Monoclinic KZnSbBr2Cl4 from first principles

KZnSbBr2Cl4 was built from KMgSbCl6 (P312) by replacing 33.3% of the Cl by Br in an ordered pattern, then replacing Mg by Zn.

Method
HSE06: hybrid DFT (our DFT code), gave the structure
r2SCAN: meta-GGA DFT (our DFT code), relaxed for itself
PET-OMat-S: machine-learned potential, relaxed for itself

Computing times, on virtual CPUs of a shared AMD EPYC server
Method | k-points | One run
HSE06 (our DFT code) | 4×4×4 | 2.3 min on 2 CPUs
HSE06 (VASP) | 3×3×3 | not given
r2SCAN (our DFT code) | 4×4×4 | 76 s on 1 CPU
r2SCAN+rVV10 (our DFT code) | 4×4×4 | 62 s on 1 CPU
SCAN+rVV10 (VASP) | 4×4×4 | not given
M05 (VASP) | 3×3×2 | not given
PET-OMat-S | n/a | under 1 s on 1 CPU
One run is the wall time to compute the 9-atom cell from scratch, at fixed geometry with those k-points, plus any analysis of its bands, orbitals and charges, which differs between methods. Semilocal runs correct the energies, forces and stresses of HSE06 (VASP) for a coarse k-mesh, and a single run's time leaves them out.

Spin-orbit coupling is left out of the properties listed below, though the crystal holds Sb. The formation energy's elemental references include the Br2 molecule.

Structure
Monoclinic, C2 (No. 5), with a = 6.896 Å, b = 11.657 Å, c = 7.086 Å, β = 93.5°
Zn 2b (0, 0.3310, 1/2)
Cl 4c (0.143, 0.4851, 0.702), 4c (0.183, 0.1866, 0.695)
Br 4c (0.290, 0.3181, 0.267)
K 2a (0, 0.0250, 0)
Sb 2b (0, 0.6643, 1/2)

K has 2 Br at 3.44 and 4 Cl at 3.17 to 3.18 Å; Zn has 2 Br at 2.67 and 4 Cl at 2.47 to 2.48 Å; Sb has 2 Br at 2.78 and 4 Cl at 2.67 to 2.69 Å.

Properties
Band gap (eV): HSE06 gives 3.98, r2SCAN gives 3.45
Formation energy (eV/atom): HSE06 gives −1.218, r2SCAN gives −1.324, PET-OMat-S gives −1.284
Volume per atom (Å³): HSE06 gives 31.58, r2SCAN gives 30.75, PET-OMat-S gives 32.19
Bulk modulus (GPa): PET-OMat-S gives 15
Harmonic-mean electron mass (m_e): HSE06 gives 1.086
Harmonic-mean hole mass (m_e): r2SCAN gives 2.80

In HSE06 the gap is indirect.

Stability
At 0 K, PBEsol in our DFT code finds no imaginary vibration at the zone centre, though PET-OMat-S finds a vibration that is very soft or unstable.